Al3Co4Ag (P3m1)

Al3Co4Ag was built from Ti3Co4Ag (P3m1; itself made from Ti by substitution) by replacing Ti by Al.

The geometry is from PBEsol (VASP, 450 eV cutoff) under symmetry constraints. Single-point runs followed with r2SCAN (VASP). Values from the machine-learned potential PET-OMat-S follow a separate relaxation.

Computing times, on virtual CPUs of a shared Intel Xeon server
Method | k-points | One run
PBEsol (VASP) | 15×15×2 | not given
r2SCAN (VASP) | 15×15×2 | not given
PET-OMat-S | n/a | under 1 s on 1 CPU
PBEsol+DMFT (w2dynamics) | 16×16×2 | 12 min on 16 CPUs
One run is the wall time to compute the 8-atom cell from scratch, at fixed geometry with those k-points, plus any analysis of its bands, orbitals and charges, which differs between methods. DMFT's k-points and times are for primitive cells, which can have fewer atoms, and one run covers its bands and all the iterations of its loop.

The density of states is a broadened average over interpolated bands, and can be 20% or more from the value at the Fermi level itself. The spins were started parallel, and another order may lie lower.

data_Al3Co4Ag
_symmetry_space_group_name_H-M 'P3m1'
_symmetry_Int_Tables_number 156
_cell_length_a 2.69
_cell_length_b 2.69
_cell_length_c 16.261
_cell_angle_alpha 90
_cell_angle_beta 90
_cell_angle_gamma 120
loop_
_atom_site_label
_atom_site_fract_x
_atom_site_fract_y
_atom_site_fract_z
Al1 0 0 0.079
Al2 0.3333 0.6667 0.4239
Al3 0 0 0.57
Co1 0.3333 0.6667 0.195
Co2 0 0 0.3083
Co3 0.3333 0.6667 0.6877
Co4 0 0 0.799
Ag1 0.3333 0.6667 0.9371

At 0 K, PET-OMat-S finds no imaginary vibration at the zone centre. In PBEsol it is unstable against its elements.

Property | PBEsol | PET-OMat-S | r2SCAN
Formation energy (eV/atom) | 0.022 | 0.022 | n/a
Spin moment per atom (μB) | 0.66 | n/a | 0.79
Volume per atom (Å³) | 12.74 | 13.23 | n/a
Bulk modulus (GPa) | n/a | 124 | n/a
Density of states at E_F (states/eV per atom) | 0.87 | n/a | 0.68

It has no band gap in PBEsol, and the states at the Fermi level are mainly Co d. Dynamical mean-field theory (PBEsol+DMFT in w2dynamics; U = 7.3 eV and J = 0.88 eV on Co d) describes the paramagnet at 600 K. Such results depend on U and J. The paramagnet is a metal whose quasiparticles are damped, so its mass enhancement is rough. It has a mass enhancement of 2.1 and unscreened d moments of up to 1.1 μB.